Relaxed structures: Hg3SSe2

In Hg3SSe2, a fraction x of the Se atoms was replaced by Te. Every composition used one cell of 12 atoms with 4 of these sites, and the atoms and the lattice relaxed.

Hg3SSe2 (Cmc21), relaxed in LDA (VASP):
{"group": "Cmc2_1", "cell": {"a": 12.732, "b": 7.345, "c": 6.934}, "sites": [["Hg", "4a", 0, 0.1574, 0.9994], ["Hg", "8b", 0.1618, 0.328, 0.5172], ["S", "4a", 0, 0.1628, 0.6345], ["Se", "8b", 0.1649, 0.3318, 0.136]]}

Hg3SSe2 (Cmc21), relaxed in optPBE-vdW (VASP):
{"group": "Cmc2_1", "cell": {"a": 13.167, "b": 7.597, "c": 7.198}, "sites": [["Hg", "4a", 0, 0.1579, 0.9981], ["Hg", "8b", 0.1621, 0.3285, 0.517], ["S", "4a", 0, 0.1626, 0.6346], ["Se", "8b", 0.1648, 0.3315, 0.1368]]}

Hg3SSe2 (Cmc21), relaxed in r2SCAN+rVV10 (our DFT code):
{"group": "Cmc2_1", "cell": {"a": 12.855, "b": 7.413, "c": 7.011}, "sites": [["Hg", "4a", 0, 0.1576, 0.9976], ["Hg", "8b", 0.1622, 0.3285, 0.5177], ["S", "4a", 0, 0.1628, 0.6339], ["Se", "8b", 0.1647, 0.3313, 0.1367]]}

Hg6S2TeSe3 (P1), relaxed in PBEsol (our DFT code):
12
Lattice="6.4787 -3.7377 -0.0003 6.4774 3.7355 -0.0005 -0.0004 -0.0001 7.0611" pbc="T T T"
Hg 8.578 -1.394 0.088
Hg 4.476 -1.234 0.089
S 6.48 -2.527 0.956
Se 4.346 1.258 0.964
Te 8.621 1.252 0.97
Hg 6.475 -2.555 3.513
Hg 4.375 1.284 3.635
Hg 8.566 1.288 3.778
Se 8.613 -1.287 4.487
Se 4.364 -1.242 4.487
S 6.444 2.538 4.473
Hg 6.399 2.604 7.019

Hg6S2TeSe3 (P1), relaxed in r2SCAN+rVV10 (our DFT code):
12
Lattice="6.4922 -3.7438 -0.0002 6.4887 3.7378 -0.0004 -0.0003 -0.0002 7.0923" pbc="T T T"
Hg 8.6 -1.394 0.089
Hg 4.479 -1.233 0.09
S 6.492 -2.531 0.957
Se 4.356 1.263 0.973
Te 8.632 1.256 0.986
Hg 6.488 -2.559 3.512
Hg 4.377 1.281 3.649
Hg 8.589 1.283 3.806
Se 8.627 -1.298 4.512
Se 4.38 -1.247 4.513
S 6.455 2.539 4.489
Hg 6.41 2.603 7.035

Hg3STeSe (P21), relaxed in PBEsol (our DFT code):
{"group": "P2_1", "cell": {"a": 7.542, "b": 7.138, "c": 7.542, "beta": 119.88}, "sites": [["Hg", "2a", 0.0102, 0.9915, 0.8527], ["Hg", "2a", 0.3073, 0.032, 0.4885], ["Hg", "2a", 0.3256, 0.5094, 0.8477], ["S", "2a", 0.0059, 0.6339, 0.8434], ["Se", "2a", 0.3288, 0.1354, 0.8373], ["Te", "2a", 0.3274, 0.638, 0.4976]]}

Hg3STeSe (P21), relaxed in LDA (VASP):
{"group": "P2_1", "cell": {"a": 7.479, "b": 7.086, "c": 7.482, "beta": 119.86}, "sites": [["Hg", "2a", 0.0102, 0.9918, 0.8529], ["Hg", "2a", 0.3081, 0.0317, 0.4885], ["Hg", "2a", 0.3257, 0.509, 0.8478], ["S", "2a", 0.0058, 0.6342, 0.8433], ["Se", "2a", 0.3289, 0.1354, 0.8372], ["Te", "2a", 0.327, 0.6382, 0.4977]]}

Hg3STeSe (P21), relaxed in optPBE-vdW (VASP):
{"group": "P2_1", "cell": {"a": 7.737, "b": 7.358, "c": 7.742, "beta": 119.85}, "sites": [["Hg", "2a", 0.1487, 0.5102, 0.9898], ["Hg", "2a", 0.1546, 0.991, 0.6753], ["Hg", "2a", 0.4899, 0.9679, 0.3086], ["S", "2a", 0.1567, 0.8663, 0.9947], ["Se", "2a", 0.1612, 0.3638, 0.6704], ["Te", "2a", 0.4964, 0.3606, 0.3266]]}

Hg3STeSe (P21), relaxed in r2SCAN+rVV10 (our DFT code):
{"group": "P2_1", "cell": {"a": 7.547, "b": 7.174, "c": 7.549, "beta": 119.78}, "sites": [["Hg", "2a", 0.0102, 0.9888, 0.8525], ["Hg", "2a", 0.3087, 0.034, 0.4896], ["Hg", "2a", 0.3261, 0.5084, 0.847], ["S", "2a", 0.0057, 0.6333, 0.8434], ["Se", "2a", 0.329, 0.1359, 0.8385], ["Te", "2a", 0.3257, 0.6399, 0.4965]]}

Hg6S2Te3Se (P1), relaxed in r2SCAN (our DFT code):
12
Lattice="6.6761 -3.8456 0.003 6.6662 3.8285 0.0019 0.0027 -0.0011 7.2912" pbc="T T T"
Hg 8.756 -1.38 0.028
Hg 4.616 -1.386 0.221
S 6.717 -2.629 0.985
Te 4.467 1.321 1.007
Te 8.841 1.265 1.009
Hg 6.74 -2.66 3.568
Hg 8.741 1.261 3.853
Hg 4.505 1.417 3.852
Se 8.843 -1.322 4.631
S 6.67 2.622 4.614
Te 4.497 -1.311 4.664
Hg 6.674 2.694 7.181

Hg6S2Te3Se (P1), relaxed in PBEsol (our DFT code):
12
Lattice="6.6129 -3.8117 0.0029 6.6057 3.7991 0.0016 0.0024 -0.0012 7.2147" pbc="T T T"
Hg 8.672 -1.373 0.031
Hg 4.577 -1.378 0.211
S 6.655 -2.607 0.977
Te 4.429 1.305 0.993
Te 8.764 1.253 0.994
Hg 6.678 -2.639 3.541
Hg 8.654 1.258 3.811
Hg 4.465 1.414 3.81
Te 4.45 -1.293 4.609
Se 8.76 -1.303 4.58
S 6.606 2.604 4.567
Hg 6.615 2.677 7.115

Hg6S2Te3Se (P1), relaxed in r2SCAN+rVV10 (our DFT code):
12
Lattice="6.631 -3.8178 0.0031 6.6184 3.7961 0.002 0.0028 -0.001 7.2512" pbc="T T T"
Hg 8.697 -1.371 0.021
Hg 4.582 -1.375 0.23
S 6.673 -2.613 0.977
Te 4.436 1.314 1.008
Te 8.774 1.253 1.01
Hg 6.694 -2.642 3.535
Hg 8.683 1.249 3.838
Hg 4.472 1.402 3.836
Te 4.471 -1.306 4.647
Se 8.78 -1.318 4.605
S 6.623 2.601 4.585
Hg 6.627 2.67 7.13

Hg3STe2 (Cmc21), relaxed in optPBE-vdW (VASP):
{"group": "Cmc2_1", "cell": {"a": 13.728, "b": 7.868, "c": 7.513}, "sites": [["Hg", "4a", 0, 0.1524, 0.9824], ["Hg", "8b", 0.1541, 0.3232, 0.524], ["S", "4a", 0, 0.1553, 0.6331], ["Te", "8b", 0.1637, 0.3278, 0.1384]]}

Hg3STe2 (Cmc21), relaxed in r2SCAN+rVV10 (our DFT code):
{"group": "Cmc2_1", "cell": {"a": 13.394, "b": 7.678, "c": 7.328}, "sites": [["Hg", "4a", 0, 0.1502, 0.9806], ["Hg", "8b", 0.1552, 0.3208, 0.525], ["S", "4a", 0, 0.1552, 0.6324], ["Te", "8b", 0.1628, 0.3288, 0.1386]]}

Hg3STe2 (Cmc21), relaxed in LDA (SIESTA):
{"group": "Cmc2_1", "cell": {"a": 13.305, "b": 7.643, "c": 7.192}, "sites": [["Hg", "4a", 0, 0.1461, 0.9852], ["Hg", "8b", 0.1547, 0.319, 0.5259], ["S", "4a", 0, 0.1562, 0.6325], ["Te", "8b", 0.1628, 0.3301, 0.1355]]}
